Relaxed structures: NiPt

One point defect at a time was put into NiPt: Ni vacancy; Pt-on-Ni antisite; Pt vacancy. The perfect cell has 32 atoms. Its lattice was held, and the atoms relaxed.

A neutral Ni vacancy in NiPt (P4/mmm), 32-atom cell, spin-polarized, relaxed in PBEsol (Quantum ESPRESSO):
{"group": "I4/mmm", "cell": {"a": 7.583, "c": 14.265}, "sites": [["Ni", "2a", 0, 0, 0], ["Ni", "4c", 0, 0.5, 0], ["Ni", "4d", 0, 0.5, 0.25], ["Ni", "4e", 0, 0, 0.251], ["Ni", "8f", 0.25, 0.25, 0.25], ["Ni", "8h", 0.2497, 0.2497, 0], ["Pt", "16n", 0, 0.2473, 0.3771], ["Pt", "16n", 0, 0.2507, 0.1251]]}

A neutral Pt-on-Ni antisite in NiPt (P4/mmm), 32-atom cell, spin-polarized, relaxed in PBEsol (Quantum ESPRESSO):
{"group": "I4/mmm", "cell": {"a": 7.583, "c": 14.265}, "sites": [["Ni", "2a", 0, 0, 0], ["Ni", "4c", 0, 0.5, 0], ["Ni", "4d", 0, 0.5, 0.25], ["Ni", "4e", 0, 0, 0.2494], ["Ni", "8f", 0.25, 0.25, 0.25], ["Ni", "8h", 0.2495, 0.2495, 0], ["Pt", "2b", 0, 0, 0.5], ["Pt", "16n", 0, 0.2491, 0.125], ["Pt", "16n", 0, 0.2536, 0.3717]]}

A neutral Pt vacancy in NiPt (P4/mmm), 32-atom cell, spin-polarized, relaxed in PBEsol (Quantum ESPRESSO):
{"group": "I4/mmm", "cell": {"a": 7.583, "c": 14.265}, "sites": [["Ni", "16n", 0, 0.2432, 0.1223], ["Ni", "16n", 0, 0.2517, 0.3751], ["Pt", "2b", 0, 0, 0.5], ["Pt", "4c", 0, 0.5, 0], ["Pt", "4d", 0, 0.5, 0.25], ["Pt", "4e", 0, 0, 0.2497], ["Pt", "8f", 0.25, 0.25, 0.25], ["Pt", "8h", 0.2458, 0.2458, 0]]}
